Relaxed structures: HfZrIr2Co2In2

In HfZrIr2Co2In2, every In atom was replaced by Cd, Tl or Pb. Each began in the structure of HfZrIr2Co2In2, and the atoms and the lattice relaxed within its symmetry.

HfZrIr2Co2In2 (P-4m2), spin-polarized, relaxed in HSE06:
{"group": "P-4m2", "cell": {"a": 4.544, "c": 6.429}, "sites": [["Co", "2g", 0, 0.5, 0.248], ["Hf", "1a", 0, 0, 0], ["In", "1b", 0.5, 0.5, 0], ["In", "1d", 0, 0, 0.5], ["Ir", "2g", 0, 0.5, 0.7516], ["Zr", "1c", 0.5, 0.5, 0.5]]}

HfZrIr2Co2Cd2 (P-4m2), relaxed in r2SCAN:
{"group": "P-4m2", "cell": {"a": 4.484, "c": 6.339}, "sites": [["Cd", "1b", 0.5, 0.5, 0], ["Cd", "1d", 0, 0, 0.5], ["Co", "2g", 0, 0.5, 0.2476], ["Hf", "1a", 0, 0, 0], ["Ir", "2g", 0, 0.5, 0.7523], ["Zr", "1c", 0.5, 0.5, 0.5]]}

HfZrIr2Co2Cd2 (P-4m2), relaxed in HSE06:
{"group": "P-4m2", "cell": {"a": 4.482, "c": 6.33}, "sites": [["Cd", "1b", 0.5, 0.5, 0], ["Cd", "1d", 0, 0, 0.5], ["Co", "2g", 0, 0.5, 0.2484], ["Hf", "1a", 0, 0, 0], ["Ir", "2g", 0, 0.5, 0.7516], ["Zr", "1c", 0.5, 0.5, 0.5]]}

HfZrIr2Co2Tl2 (P-4m2), spin-polarized, relaxed in r2SCAN:
{"group": "P-4m2", "cell": {"a": 4.565, "c": 6.475}, "sites": [["Co", "2g", 0, 0.5, 0.2468], ["Hf", "1a", 0, 0, 0], ["Ir", "2g", 0, 0.5, 0.7526], ["Tl", "1b", 0.5, 0.5, 0], ["Tl", "1d", 0, 0, 0.5], ["Zr", "1c", 0.5, 0.5, 0.5]]}

HfZrIr2Co2Tl2 (P-4m2), spin-polarized, relaxed in HSE06:
{"group": "P-4m2", "cell": {"a": 4.574, "c": 6.501}, "sites": [["Co", "2g", 0, 0.5, 0.2476], ["Hf", "1a", 0, 0, 0], ["Ir", "2g", 0, 0.5, 0.7518], ["Tl", "1b", 0.5, 0.5, 0], ["Tl", "1d", 0, 0, 0.5], ["Zr", "1c", 0.5, 0.5, 0.5]]}

HfZrIr2Co2Pb2 (P-4m2), spin-polarized, relaxed in r2SCAN (doubtful):
{"group": "P-4m2", "cell": {"a": 4.6, "c": 6.515}, "sites": [["Co", "2g", 0, 0.5, 0.2457], ["Hf", "1a", 0, 0, 0], ["Ir", "2g", 0, 0.5, 0.7525], ["Pb", "1b", 0.5, 0.5, 0], ["Pb", "1d", 0, 0, 0.5], ["Zr", "1c", 0.5, 0.5, 0.5]]}

HfZrIr2Co2Pb2 (P-4m2), spin-polarized, relaxed in HSE06 (doubtful):
{"group": "P-4m2", "cell": {"a": 4.6, "c": 6.512}, "sites": [["Co", "2g", 0, 0.5, 0.2471], ["Hf", "1a", 0, 0, 0], ["Ir", "2g", 0, 0.5, 0.7518], ["Pb", "1b", 0.5, 0.5, 0], ["Pb", "1d", 0, 0, 0.5], ["Zr", "1c", 0.5, 0.5, 0.5]]}

HfZrIr2Co2Cd2 (P-4m2), held on the lattice of HfZrIr2Co2In2, relaxed in PBEsol:
{"group": "P-4m2", "cell": {"a": 4.484, "c": 6.355}, "sites": [["Cd", "1b", 0.5, 0.5, 0], ["Cd", "1d", 0, 0, 0.5], ["Co", "2g", 0, 0.5, 0.2479], ["Hf", "1a", 0, 0, 0], ["Ir", "2g", 0, 0.5, 0.7521], ["Zr", "1c", 0.5, 0.5, 0.5]]}

HfZrIr2Co2Cd2 (P-4m2), held on the lattice of HfZrIr2Co2In2, relaxed in r2SCAN:
{"group": "P-4m2", "cell": {"a": 4.526, "c": 6.413}, "sites": [["Cd", "1b", 0.5, 0.5, 0], ["Cd", "1d", 0, 0, 0.5], ["Co", "2g", 0, 0.5, 0.2473], ["Hf", "1a", 0, 0, 0], ["Ir", "2g", 0, 0.5, 0.7526], ["Zr", "1c", 0.5, 0.5, 0.5]]}

HfZrIr2Co2Cd2 (P-4m2), held on the lattice of HfZrIr2Co2In2, relaxed in HSE06:
{"group": "P-4m2", "cell": {"a": 4.543, "c": 6.432}, "sites": [["Cd", "1b", 0.5, 0.5, 0], ["Cd", "1d", 0, 0, 0.5], ["Co", "2g", 0, 0.5, 0.2481], ["Hf", "1a", 0, 0, 0], ["Ir", "2g", 0, 0.5, 0.7518], ["Zr", "1c", 0.5, 0.5, 0.5]]}
